Relaxed structures: Sr2Bi

In Sr2Bi, every Sr atom was replaced by Ca, Ba or La. Each began in the structure of Sr2Bi, and the atoms and the lattice relaxed within its symmetry.

Ba2Bi (I4/mmm), relaxed in PBEsol (VASP):
{"group": "I4/mmm", "cell": {"a": 5.234, "c": 19.071}, "sites": [["Ba", "4c", 0, 0.5, 0], ["Ba", "4e", 0, 0, 0.3201], ["Bi", "4e", 0, 0, 0.1339]]}

Ca2Bi (I4/mmm), held on the lattice of Sr2Bi, relaxed in PBEsol (VASP):
{"group": "I4/mmm", "cell": {"a": 5.035, "c": 17.909}, "sites": [["Bi", "4e", 0, 0, 0.1342], ["Ca", "4c", 0, 0.5, 0], ["Ca", "4e", 0, 0, 0.3258]]}
